Relaxed structures: CeCuGe

One point defect at a time was put into CeCuGe: Ce vacancy; B interstitial. The perfect cell has 24 atoms. Its lattice was held, and the atoms relaxed.

CeCuGe (P63/mmc), spin-polarized, relaxed in PBEsol:
{"group": "P6_3/mmc", "cell": {"a": 4.199, "c": 7.714}, "sites": [["Ce", "2a", 0, 0, 0], ["Cu", "2d", "1/3", "2/3", 0.75], ["Ge", "2c", "1/3", "2/3", 0.25]]}

A neutral Ce vacancy in CeCuGe (P63/mmc), 24-atom cell, spin-polarized, relaxed in PBEsol:
{"group": "P-3m1", "cell": {"a": 8.399, "c": 7.714}, "sites": [["Ce", "1b", 0, 0, 0.5], ["Ce", "3e", 0, 0.5, 0], ["Ce", "3f", 0, 0.5, 0.5], ["Cu", "2d", "1/3", "2/3", 0.7466], ["Cu", "6i", 0.1653, 0.3305, 0.246], ["Ge", "2d", "1/3", "2/3", 0.2432], ["Ge", "6i", 0.1667, 0.3333, 0.7419]]}
